Relaxed structures: GdTaO4

In GdTaO4, one Gd atom in 4 was replaced by Cd, La or Lu. All runs used one cell of 24 atoms, in which the atoms and the lattice relaxed.

Cd substituting for Gd in GdTaO4 (C2/c), 1 in 4, spin-polarized, relaxed in PBEsol:
24
Lattice="-0.2399 -5.4974 -3.8561 -0.2399 5.4974 -3.8561 7.0042 0 0.003" pbc="T T T"
O 3.999 -0.333 -6.878
Ta 2.207 1.083 -6.747
O 0.414 -0.333 -6.616
O 5.483 3.189 -5.159
O 1.946 -2.302 -5.105
O 2.345 0.317 -4.963
Gd 4.051 -1.449 -4.805
Ta 0.558 -1.095 -4.821
Gd 0.602 4.049 -4.833
O 5.776 0.34 -4.688
O 6.174 -2.309 -4.476
O 2.707 3.195 -4.533
O 3.829 -3.194 -3.219
O 0.311 2.319 -3.233
O 0.679 -0.359 -3.042
Gd 5.949 -4.041 -2.889
Ta 5.949 1.087 -2.889
Cd 2.447 1.506 -2.891
O 4.214 -0.359 -2.74
O 1.064 -3.194 -2.563
O 4.583 2.319 -2.549
O 6.122 0.34 -1.091
Ta 4.335 -1.095 -0.961
O 2.549 0.317 -0.819

La substituting for Gd in GdTaO4 (C2/c), 1 in 4, spin-polarized, relaxed in PBEsol:
24
Lattice="-0.2503 -5.5509 -3.8963 -0.2503 5.5509 -3.8963 7.0458 0 0.0191" pbc="T T T"
O 4.042 -0.36 -6.957
Ta 2.204 1.102 -6.811
O 0.366 -0.36 -6.666
O 5.473 3.24 -5.218
O 1.954 -2.293 -5.146
O 2.373 0.309 -5.053
Gd 4.108 -1.47 -4.855
Ta 0.551 -1.095 -4.876
Gd 0.551 4.081 -4.871
O 5.784 0.359 -4.708
O 2.704 3.258 -4.581
O 6.232 -2.311 -4.489
O 3.843 -3.255 -3.277
O 0.268 2.343 -3.299
O 0.686 -0.345 -3.079
Gd 5.977 -4.086 -2.905
Ta 5.977 1.088 -2.905
La 2.454 1.479 -2.915
O 4.223 -0.345 -2.751
O 1.066 -3.255 -2.554
O 4.641 2.343 -2.532
O 6.171 0.359 -1.103
Ta 4.358 -1.095 -0.954
O 2.536 0.309 -0.777

La substituting for Gd in GdTaO4 (C2/c), 1 in 4, spin-polarized, relaxed in r2SCAN:
24
Lattice="-0.2515 -5.5925 -3.904 -0.2515 5.5925 -3.904 7.1083 0 0.0174" pbc="T T T"
O 4.099 -0.373 -6.99
Ta 2.226 1.127 -6.825
O 0.352 -0.373 -6.661
O 1.968 -2.298 -5.156
O 5.521 3.275 -5.228
O 2.41 0.318 -5.084
Gd 4.146 -1.474 -4.868
Ta 0.555 -1.119 -4.885
Gd 0.556 4.119 -4.879
O 5.819 0.37 -4.702
O 2.735 3.295 -4.591
O 6.29 -2.318 -4.502
O 3.875 -3.289 -3.282
O 0.267 2.35 -3.303
O 0.703 -0.355 -3.103
Gd 6.031 -4.124 -2.913
Ta 6.031 1.11 -2.913
La 2.477 1.484 -2.921
O 4.251 -0.355 -2.74
O 1.079 -3.289 -2.561
O 4.687 2.35 -2.54
O 6.243 0.37 -1.123
Ta 4.399 -1.119 -0.958
O 2.544 0.318 -0.759

Lu substituting for Gd in GdTaO4 (C2/c), 1 in 4, spin-polarized, relaxed in PBEsol:
24
Lattice="-0.2246 -5.4778 -3.8481 -0.2246 5.4778 -3.8481 6.9662 0 -0.0226" pbc="T T T"
O 3.996 -0.327 -6.896
Ta 2.219 1.093 -6.743
O 0.442 -0.327 -6.589
O 1.963 -2.312 -5.204
O 5.448 3.173 -5.159
O 2.389 0.365 -4.937
Gd 4.064 -1.447 -4.826
Ta 0.602 -1.096 -4.806
Gd 0.599 4.031 -4.811
O 5.773 0.325 -4.679
O 6.182 -2.305 -4.501
O 2.7 3.166 -4.433
O 3.816 -3.165 -3.23
O 0.371 2.274 -3.219
O 0.794 -0.334 -3.03
Gd 5.927 -4.028 -2.906
Ta 5.927 1.102 -2.906
Lu 2.444 1.448 -2.895
O 4.094 -0.334 -2.759
O 1.072 -3.165 -2.559
O 4.517 2.274 -2.57
O 6.081 0.325 -1.133
Ta 4.286 -1.096 -0.983
O 2.499 0.365 -0.852

Lu substituting for Gd in GdTaO4 (C2/c), 1 in 4, spin-polarized, relaxed in r2SCAN:
24
Lattice="-0.2259 -5.5124 -3.8542 -0.2259 5.5124 -3.8542 7.0214 0 -0.0233" pbc="T T T"
O 4.039 -0.336 -6.923
Ta 2.238 1.114 -6.754
O 0.436 -0.336 -6.584
O 1.977 -2.318 -5.212
O 5.487 3.203 -5.165
O 2.422 0.377 -4.959
Gd 4.095 -1.45 -4.833
Ta 0.609 -1.118 -4.814
Gd 0.606 4.062 -4.82
O 5.807 0.334 -4.669
O 6.235 -2.309 -4.511
O 2.725 3.194 -4.441
O 3.843 -3.195 -3.234
O 0.373 2.277 -3.222
O 0.818 -0.345 -3.052
Gd 5.974 -4.06 -2.911
Ta 5.974 1.124 -2.911
Lu 2.464 1.45 -2.899
O 4.11 -0.345 -2.747
O 1.084 -3.195 -2.565
O 4.554 2.277 -2.577
O 6.141 0.334 -1.153
Ta 4.318 -1.118 -0.985
O 2.505 0.377 -0.839
